Relaxed structures: Mg3CuAl3Ge2

In Mg3CuAl3Ge2, a fraction x of the Mg atoms was replaced by In. Every composition used one cell of 9 atoms with 3 of these sites, and the atoms and the lattice relaxed.

Mg3CuAl3Ge2 (P-62m), relaxed in PBEsol (VASP):
{"group": "P-62m", "cell": {"a": 6.697, "c": 3.995}, "sites": [["Al", "3g", 0, 0.2389, 0.5], ["Cu", "1a", 0, 0, 0], ["Ge", "2d", "1/3", "2/3", 0.5], ["Mg", "3f", 0, 0.5994, 0]]}

Mg3CuAl3Ge2 (P-62m), relaxed in PBEsol+D3(BJ) (our DFT code):
{"group": "P-62m", "cell": {"a": 6.603, "c": 3.936}, "sites": [["Al", "3g", 0, 0.2393, 0.5], ["Cu", "1a", 0, 0, 0], ["Ge", "2d", "1/3", "2/3", 0.5], ["Mg", "3f", 0, 0.5976, 0]]}

Mg3CuAl3Ge2 (P-62m), relaxed in MS-PBEl (VASP):
{"group": "P-62m", "cell": {"a": 6.731, "c": 4.029}, "sites": [["Al", "3g", 0, 0.2391, 0.5], ["Cu", "1a", 0, 0, 0], ["Ge", "2d", "1/3", "2/3", 0.5], ["Mg", "3f", 0, 0.5986, 0]]}

Mg3CuAl3Ge2 (P-62m), relaxed in r2SCAN+SOC (our DFT code):
{"group": "P-62m", "cell": {"a": 6.677, "c": 4.018}, "sites": [["Al", "3g", 0, 0.2383, 0.5], ["Cu", "1a", 0, 0, 0], ["Ge", "2d", "1/3", "2/3", 0.5], ["Mg", "3f", 0, 0.5992, 0]]}

Mg3CuAl3Ge2 (P-62m), relaxed in HSE06 (our DFT code):
{"group": "P-62m", "cell": {"a": 6.7, "c": 4.041}, "sites": [["Al", "3g", 0, 0.2393, 0.5], ["Cu", "1a", 0, 0, 0], ["Ge", "2d", "1/3", "2/3", 0.5], ["Mg", "3f", 0, 0.5986, 0]]}

Mg3CuAl3Ge2 (P-62m), relaxed in HSE12s (our DFT code):
{"group": "P-62m", "cell": {"a": 6.702, "c": 4.048}, "sites": [["Al", "3g", 0, 0.2395, 0.5], ["Cu", "1a", 0, 0, 0], ["Ge", "2d", "1/3", "2/3", 0.5], ["Mg", "3f", 0, 0.5982, 0]]}

Mg2InCuAl3Ge2 (Amm2), relaxed in PBEsol (VASP):
{"group": "Amm2", "cell": {"a": 4.021, "b": 11.95, "c": 6.695}, "sites": [["Al", "2b", 0.5, 0, 0.7599], ["Al", "4e", 0.5, 0.1202, 0.1171], ["Cu", "2a", 0, 0, 0.9991], ["Ge", "4e", 0.5, 0.1704, 0.5021], ["In", "2a", 0, 0, 0.3978], ["Mg", "4d", 0, 0.1967, 0.8025]]}

Mg2InCuAl3Ge2 (Amm2), relaxed in PBEsol+D3(BJ) (our DFT code):
{"group": "Amm2", "cell": {"a": 3.952, "b": 11.806, "c": 6.602}, "sites": [["Al", "2b", 0.5, 0, 0.7588], ["Al", "4e", 0.5, 0.1203, 0.1171], ["Cu", "2a", 0, 0, 0.9991], ["Ge", "4e", 0.5, 0.1707, 0.5021], ["In", "2a", 0, 0, 0.3991], ["Mg", "4d", 0, 0.1974, 0.8022]]}

Mg2InCuAl3Ge2 (Amm2), relaxed in MS-PBEl (VASP):
{"group": "Amm2", "cell": {"a": 4.048, "b": 12.009, "c": 6.729}, "sites": [["Al", "2b", 0.5, 0, 0.76], ["Al", "4e", 0.5, 0.1205, 0.1177], ["Cu", "2a", 0, 0, 0.9997], ["Ge", "4e", 0.5, 0.1695, 0.5012], ["In", "2a", 0, 0, 0.3981], ["Mg", "4d", 0, 0.1967, 0.8022]]}

Mg2InCuAl3Ge2 (Amm2), relaxed in r2SCAN+SOC (our DFT code):
{"group": "Amm2", "cell": {"a": 4.045, "b": 11.948, "c": 6.669}, "sites": [["Al", "2b", 0.5, 0, 0.7605], ["Al", "4e", 0.5, 0.1199, 0.1164], ["Cu", "2a", 0, 0, 0.0004], ["Ge", "4e", 0.5, 0.171, 0.5017], ["In", "2a", 0, 0, 0.3982], ["Mg", "4d", 0, 0.1956, 0.8023]]}

Mg2InCuAl3Ge2 (Amm2), relaxed in HSE06 (our DFT code):
{"group": "Amm2", "cell": {"a": 4.073, "b": 11.979, "c": 6.702}, "sites": [["Al", "2b", 0.5, 0, 0.7606], ["Al", "4e", 0.5, 0.121, 0.1169], ["Cu", "2a", 0, 0, 0], ["Ge", "4e", 0.5, 0.1702, 0.5018], ["In", "2a", 0, 0, 0.3985], ["Mg", "4d", 0, 0.1962, 0.8017]]}

Mg2InCuAl3Ge2 (Amm2), relaxed in HSE12s (our DFT code):
{"group": "Amm2", "cell": {"a": 4.084, "b": 11.972, "c": 6.701}, "sites": [["Al", "2b", 0.5, 0, 0.7606], ["Al", "4e", 0.5, 0.1212, 0.1171], ["Cu", "2a", 0, 0, 0], ["Ge", "4e", 0.5, 0.17, 0.5019], ["In", "2a", 0, 0, 0.3984], ["Mg", "4d", 0, 0.1966, 0.8015]]}

MgIn2CuAl3Ge2 (Amm2), relaxed in PBEsol (VASP):
{"group": "Amm2", "cell": {"a": 4.081, "b": 11.705, "c": 6.961}, "sites": [["Al", "2b", 0.5, 0, 0.7624], ["Al", "4e", 0.5, 0.1191, 0.1219], ["Cu", "2a", 0, 0, 0.0062], ["Ge", "4e", 0.5, 0.1652, 0.4981], ["In", "4d", 0, 0.1936, 0.7999], ["Mg", "2a", 0, 0, 0.3914]]}

MgIn2CuAl3Ge2 (Amm2), relaxed in HSE06 (our DFT code):
{"group": "Amm2", "cell": {"a": 4.136, "b": 11.758, "c": 6.971}, "sites": [["Al", "2b", 0.5, 0, 0.7596], ["Al", "4e", 0.5, 0.1189, 0.1226], ["Cu", "2a", 0, 0, 0.0066], ["Ge", "4e", 0.5, 0.1659, 0.4983], ["In", "4d", 0, 0.193, 0.8002], ["Mg", "2a", 0, 0, 0.3917]]}

MgIn2CuAl3Ge2 (Amm2), relaxed in HSE12s (our DFT code):
{"group": "Amm2", "cell": {"a": 4.145, "b": 11.749, "c": 6.968}, "sites": [["Al", "2b", 0.5, 0, 0.759], ["Al", "4e", 0.5, 0.1191, 0.1227], ["Cu", "2a", 0, 0, 0.0067], ["Ge", "4e", 0.5, 0.166, 0.4981], ["In", "4d", 0, 0.1931, 0.8002], ["Mg", "2a", 0, 0, 0.3923]]}

In3CuAl3Ge2 (P-62m), relaxed in PBEsol (VASP):
{"group": "P-62m", "cell": {"a": 6.948, "c": 4.104}, "sites": [["Al", "3g", 0, 0.2391, 0.5], ["Cu", "1a", 0, 0, 0], ["Ge", "2d", "1/3", "2/3", 0.5], ["In", "3f", 0, 0.6112, 0]]}

In3CuAl3Ge2 (P-62m), relaxed in PBEsol+D3(BJ) (our DFT code):
{"group": "P-62m", "cell": {"a": 6.852, "c": 4.04}, "sites": [["Al", "3g", 0, 0.2393, 0.5], ["Cu", "1a", 0, 0, 0], ["Ge", "2d", "1/3", "2/3", 0.5], ["In", "3f", 0, 0.6095, 0]]}

In3CuAl3Ge2 (P-62m), relaxed in r2SCAN+SOC (our DFT code):
{"group": "P-62m", "cell": {"a": 6.95, "c": 4.144}, "sites": [["Al", "3g", 0, 0.2383, 0.5], ["Cu", "1a", 0, 0, 0], ["Ge", "2d", "1/3", "2/3", 0.5], ["In", "3f", 0, 0.6141, 0]]}

In3CuAl3Ge2 (P-62m), relaxed in HSE06 (our DFT code):
{"group": "P-62m", "cell": {"a": 6.981, "c": 4.164}, "sites": [["Al", "3g", 0, 0.2403, 0.5], ["Cu", "1a", 0, 0, 0], ["Ge", "2d", "1/3", "2/3", 0.5], ["In", "3f", 0, 0.6116, 0]]}

In3CuAl3Ge2 (P-62m), relaxed in HSE12s (our DFT code):
{"group": "P-62m", "cell": {"a": 6.979, "c": 4.168}, "sites": [["Al", "3g", 0, 0.241, 0.5], ["Cu", "1a", 0, 0, 0], ["Ge", "2d", "1/3", "2/3", 0.5], ["In", "3f", 0, 0.6117, 0]]}
